Computed properties of Cs3Rb3Au4I2 (C2/m)

This crystal was built from Cs3Au2I (Immm) by replacing 50% of the Cs by Rb in an ordered pattern.

The geometry is from HSE06 (our DFT code, 420 eV cutoff) under symmetry constraints. Values from r2SCAN (our DFT code) and r2SCAN+D3(BJ)-ATM+SOC (our DFT code) follow a separate relaxation.

Computing times, on virtual CPUs of a shared Intel Xeon server
Method | k-points | One run
HSE06 (our DFT code) | 2×2×2 | 76 s on 2 CPUs
r2SCAN (our DFT code) | 3×3×3 | 91 s on 2 CPUs
MS1 (VASP) | 3×3×3 | not given
r2SCAN+D3(BJ)-ATM+SOC (our DFT code) | 3×3×3 | 74 s on 4 CPUs
DD-r2SCANH (our DFT code) | 2×2×2 | 1.9 min on 2 CPUs
One run is the wall time to compute the 12-atom cell from scratch, at fixed geometry with those k-points, plus any analysis of its bands, orbitals and charges, which differs between methods. One run of DD-r2SCANH (our DFT code) leaves out the run for its permittivity. Semilocal runs correct the energies, forces and stresses of HSE06 (our DFT code) for a coarse k-mesh, and a single run's time leaves them out.

The formation energy's elemental references include the I2 molecule. The HSE06 k-mesh is coarse, which can put its gap about 0.05 eV off.

Property | Method and value
Band gap (eV) | HSE06 gives 3.21, r2SCAN gives 3.05, r2SCAN+D3(BJ)-ATM+SOC gives 2.96
Formation energy (eV/atom) | HSE06 gives −0.720, r2SCAN gives −0.800, r2SCAN+D3(BJ)-ATM+SOC gives −0.750
Volume per atom (Å³) | HSE06 gives 51.27, r2SCAN gives 48.59, r2SCAN+D3(BJ)-ATM+SOC gives 47.12
Harmonic-mean electron mass (m_e) | r2SCAN gives 0.542

In HSE06 the gap is indirect. The hybrid DD-r2SCANH in our DFT code disagrees on the band gap, giving 4.36 eV. LDA in the program VASP disagrees on the volume per atom, giving 42.36 Å³.

At 0 K, HSE06 finds no imaginary vibration at the zone centre.

The crystal is monoclinic (C2/m). Its primitive cell in fractional coordinates:
a, b, c = 9.1, 9.1, 9.098 Å; α, β, γ = 80.32°, 99.68°, 60.09°
I 0.7332 0.2668 0.2467
I 0.2668 0.7332 0.7533
Cs 0 0 0
Cs 0.8273 0.8273 0.5
Cs 0.1727 0.1727 0.5
Rb 0.5 0.5 0.5
Rb 0.3269 0.3269 0
Rb 0.6731 0.6731 0
Au 0.4192 0.9122 0.2448
Au 0.9122 0.4192 0.7552
Au 0.0878 0.5808 0.2448
Au 0.5808 0.0878 0.7552